Computed properties of Sc4Zr2TiO12 (R-3)

This crystal was modelled from La4Ti3O12 (R-3) by replacing La by Sc, then replacing 66.7% of the Ti by Zr in an ordered pattern.

PBE: plane-wave DFT (Quantum ESPRESSO), gave the structure
HSE06: hybrid DFT (our DFT code), at the PBE geometry
SevenNet-0+D3(BJ): machine-learned potential, relaxed for itself

Computing times, on virtual CPUs of a shared Intel Xeon (Granite Rapids) server
Method | k-points | One run
PBE (Quantum ESPRESSO) | 5×5×5 | 3.1 min on 8 CPUs
r2SCAN (VASP) | 5×5×5 | not given
HSE06 (our DFT code) | 3×3×3 | not given
SevenNet-0+D3(BJ) | n/a | under 1 s on 1 CPU
One run is the wall time to compute the 19-atom cell from scratch, at fixed geometry with those k-points, plus any analysis of its bands, orbitals and charges, which differs between methods.

The crystal is trigonal (R-3). Its primitive cell in POSCAR format:
Sc4Zr2TiO12
1.0
-5.3561 0 0
-2.678 4.6385 0
2.678 -1.5462 -8.9828
O Ti Zr Sc
12 1 2 4
Direct
0.4986 0.2239 0.6276
0.905 0.4986 0.6276
0.2239 0.905 0.6276
0.5014 0.7761 0.3724
0.095 0.5014 0.3724
0.7761 0.095 0.3724
0.3384 0.0667 0.1242
0.9333 0.2809 0.8758
0.2809 0.6616 0.8758
0.6616 0.9333 0.8758
0.0667 0.7191 0.1242
0.7191 0.3384 0.1242
0 0 0
0.5819 0.5819 0.7457
0.4181 0.4181 0.2543
0.8471 0.8471 0.5413
0.1529 0.1529 0.4587
0.7321 0.7321 0.1963
0.2679 0.2679 0.8037

Property | PBE | HSE06 | SevenNet-0+D3(BJ)
Band gap (eV) | 3.07 | 4.65 | n/a
Formation energy (eV/atom) | −3.343 | n/a | −3.435
Volume per atom (Å³) | 11.75 | n/a | 11.63
Bulk modulus (GPa) | n/a | n/a | 177

In PBE the gap is direct; the valence edge is mainly O p; the conduction edge is mainly Ti d.

At 0 K, SevenNet-0+D3(BJ) finds no imaginary vibration in a supercell of 76 atoms. Its PBE energy of mixing from Sc4Ti3O12 and Sc4Zr3O12 in the R-3 structure is +21 meV/atom.